Relaxed structures: Mg3Pd3Ga2

Films of Mg3Pd3Ga2 were cut with (001), (010) or (110) faces. Each has the bulk's composition, and bare surfaces. Indices refer to the conventional cell of the ordered crystal (Cmcm). The in-plane lattice was held at the bulk's, and all atoms relaxed.

Mg3Pd3Ga2 (Cmcm), relaxed in r2SCAN+rVV10:
{"group": "Cmcm", "cell": {"a": 4.175, "b": 9.881, "c": 13.061}, "sites": [["Ga", "8f", 0, 0.2602, 0.0998], ["Mg", "4c", 0, 0.1839, 0.75], ["Mg", "8f", 0, 0.4408, 0.6106], ["Pd", "4c", 0, 0.1005, 0.25], ["Pd", "8f", 0, 0.1117, 0.5582]]}

The (010) surface of Mg3Pd3Ga2 (Cmcm), 9.9 Å film, relaxed in r2SCAN:
32
Lattice="13.108 0 0 0 4.1839 0 0 0 21.7519" pbc="T T F"
Mg 1.459 2.092 6.586
Mg 5.095 2.092 6.586
Pd 7.119 0 6.876
Pd 12.543 0 6.876
Pd 3.277 0 7.117
Mg 9.831 0 7.639
Ga 7.805 2.092 8.037
Ga 11.857 2.092 8.037
Ga 1.255 0 8.538
Ga 5.299 0 8.538
Mg 3.277 2.092 9.237
Pd 9.831 2.092 9.619
Pd 0.702 2.092 9.77
Pd 5.852 2.092 9.77
Mg 8.02 0 10.227
Mg 11.642 0 10.227
Mg 1.466 0 11.525
Mg 5.088 0 11.525
Pd 7.256 2.092 11.982
Pd 12.406 2.092 11.982
Pd 3.277 2.092 12.133
Mg 9.831 2.092 12.515
Ga 7.809 0 13.214
Ga 11.853 0 13.214
Ga 1.251 2.092 13.715
Ga 5.303 2.092 13.715
Mg 3.277 0 14.113
Pd 9.831 0 14.635
Pd 0.565 0 14.876
Pd 5.989 0 14.876
Mg 8.013 2.092 15.166
Mg 11.649 2.092 15.166

The (010) surface of Mg3Pd3Ga2 (Cmcm), 9.9 Å film, relaxed in PBEsol:
32
Lattice="13.0516 0 0 0 4.1609 0 0 0 21.7519" pbc="T T F"
Mg 1.443 2.08 6.56
Mg 5.083 2.08 6.56
Pd 7.084 0 6.877
Pd 12.493 0 6.877
Pd 3.263 0 7.107
Mg 9.789 0 7.623
Ga 7.771 2.08 8.045
Ga 11.806 2.08 8.045
Ga 1.253 0 8.536
Ga 5.273 0 8.536
Mg 3.263 2.08 9.235
Pd 9.789 2.08 9.631
Pd 0.688 2.08 9.772
Pd 5.838 2.08 9.772
Mg 7.985 0 10.232
Mg 11.592 0 10.232
Mg 1.46 0 11.52
Mg 5.066 0 11.52
Pd 7.214 2.08 11.98
Pd 12.363 2.08 11.98
Pd 3.263 2.08 12.121
Mg 9.789 2.08 12.517
Ga 7.779 0 13.216
Ga 11.799 0 13.216
Ga 1.245 2.08 13.706
Ga 5.28 2.08 13.706
Mg 3.263 0 14.129
Pd 9.789 0 14.645
Pd 0.558 0 14.875
Pd 5.967 0 14.875
Mg 7.968 2.08 15.192
Mg 11.609 2.08 15.192

The (110) surface of Mg3Pd3Ga2 (Cmcm), 7.7 Å film, relaxed in r2SCAN:
32
Lattice="13.108 0 0 0 5.3907 0 0 0 20.2264" pbc="T T F"
Mg 1.095 5.089 6.713
Mg 5.459 5.089 6.713
Mg 3.277 2.386 7.077
Pd 0.769 2.45 7.432
Pd 5.785 2.45 7.432
Ga 7.926 1.304 7.552
Ga 11.736 1.304 7.552
Pd 9.831 2.692 8.262
Pd 3.277 5.067 8.318
Pd 7.411 4.368 8.564
Pd 12.251 4.368 8.564
Mg 9.831 5.337 9.2
Ga 1.017 0.761 9.277
Ga 5.537 0.761 9.277
Mg 1.618 3.454 9.814
Mg 4.936 3.454 9.814
Mg 8.172 2.478 10.412
Mg 11.49 2.478 10.412
Ga 7.571 5.171 10.949
Ga 12.091 5.171 10.949
Mg 3.277 0.595 11.026
Pd 0.857 1.564 11.662
Pd 5.697 1.564 11.662
Pd 9.831 0.865 11.909
Pd 3.277 3.24 11.964
Ga 1.372 4.628 12.674
Ga 5.182 4.628 12.674
Pd 7.323 3.482 12.794
Pd 12.339 3.482 12.794
Mg 9.831 3.546 13.15
Mg 7.649 0.843 13.513
Mg 12.013 0.843 13.513

The (110) surface of Mg3Pd3Ga2 (Cmcm), 7.7 Å film, relaxed in PBEsol:
32
Lattice="13.0516 0 0 0 5.3763 0 0 0 20.2264" pbc="T T F"
Mg 1.072 5.052 6.707
Mg 5.454 5.052 6.707
Mg 3.263 2.372 7.096
Pd 0.752 2.423 7.415
Pd 5.774 2.423 7.415
Ga 7.91 1.294 7.611
Ga 11.668 1.294 7.611
Pd 9.789 2.696 8.313
Pd 3.263 5.088 8.309
Pd 7.38 4.325 8.57
Pd 12.198 4.325 8.57
Mg 9.789 5.301 9.241
Ga 0.996 0.751 9.27
Ga 5.53 0.751 9.27
Mg 1.611 3.438 9.777
Mg 4.915 3.438 9.777
Mg 8.137 2.478 10.45
Mg 11.441 2.478 10.45
Mg 3.263 0.615 10.986
Ga 7.522 5.165 10.956
Ga 12.056 5.165 10.956
Pd 0.854 1.591 11.656
Pd 5.672 1.591 11.656
Pd 9.789 0.828 11.917
Pd 3.263 3.221 11.914
Ga 1.384 4.623 12.615
Ga 5.142 4.623 12.615
Pd 7.278 3.493 12.812
Pd 12.3 3.493 12.812
Mg 9.789 3.544 13.13
Mg 7.598 0.864 13.52
Mg 11.98 0.864 13.52

The (110) surface of Mg3Pd3Ga2 (Cmcm), 7.7 Å film, relaxed in r2SCAN+rVV10:
32
Lattice="13.0606 0 0 0 5.3641 0 0 0 20.2264" pbc="T T F"
Mg 1.11 5.11 6.704
Mg 5.42 5.11 6.704
Mg 3.265 2.308 7.202
Ga 7.905 1.338 7.452
Ga 11.686 1.338 7.452
Pd 0.758 2.501 7.505
Pd 5.772 2.501 7.505
Pd 9.795 2.744 8.186
Pd 3.265 4.951 8.348
Pd 7.388 4.435 8.544
Pd 12.203 4.435 8.544
Mg 9.795 0.012 9.157
Ga 1.051 0.757 9.281
Ga 5.479 0.757 9.281
Mg 1.584 3.438 9.921
Mg 4.946 3.438 9.921
Mg 8.115 2.465 10.305
Mg 11.476 2.465 10.305
Ga 7.582 5.145 10.945
Ga 12.009 5.145 10.945
Mg 3.265 0.527 11.07
Pd 0.858 1.468 11.682
Pd 5.673 1.468 11.682
Pd 9.795 0.952 11.878
Pd 3.265 3.159 12.041
Pd 7.288 3.401 12.722
Pd 12.302 3.401 12.722
Ga 1.375 4.565 12.774
Ga 5.155 4.565 12.774
Mg 9.795 3.595 13.024
Mg 7.64 0.792 13.522
Mg 11.95 0.792 13.522
